Relaxed structures: MgNSe3

Sheets with different numbers of (0001) layers were taken from layered MgNSe3, stacked as in the bulk. Indices refer to the conventional cell of the ordered crystal (R-3). Each sheet stands free in vacuum, and its atoms and in-plane lattice relaxed.

A sheet of MgNSe3 (R-3), 1 layer, relaxed in PBE+D3(BJ) (VASP):
10
Lattice="5.9914 0 0 -2.9957 5.1887 0 0 0 16.3701" pbc="T T F"
Se 0.607 1.688 6.526
Se -1.837 3.819 6.526
Se 1.23 4.87 6.526
N 0 3.459 6.831
Mg 2.996 1.73 7.738
Mg 0 0 8.632
N 0 3.459 9.539
Se 2.389 0.041 9.844
Se 4.761 2.048 9.844
Se 1.837 3.099 9.844

A sheet of MgNSe3 (R-3), 2 layers, relaxed in PBE+D3(BJ) (VASP):
20
Lattice="5.9709 0 0 -2.9854 5.1709 0 0 0 22.7482" pbc="T T F"
Se 0.608 1.671 6.506
Se -1.843 3.809 6.506
Se 1.235 4.862 6.506
N 0 3.447 6.74
Mg 2.985 1.724 7.763
Mg 0 0 8.632
N 0 3.447 9.555
Se 2.361 0.029 9.876
Se 4.766 2.03 9.876
Se 1.83 3.112 9.876
Se 4.141 0.335 12.873
Se 1.205 1.417 12.873
Se 3.61 3.418 12.873
N 0 0 13.193
Mg 0 3.447 14.116
Mg 2.985 1.724 14.986
N 0 0 16.009
Se -0.608 1.777 16.242
Se 1.751 3.756 16.242
Se -1.143 4.809 16.242
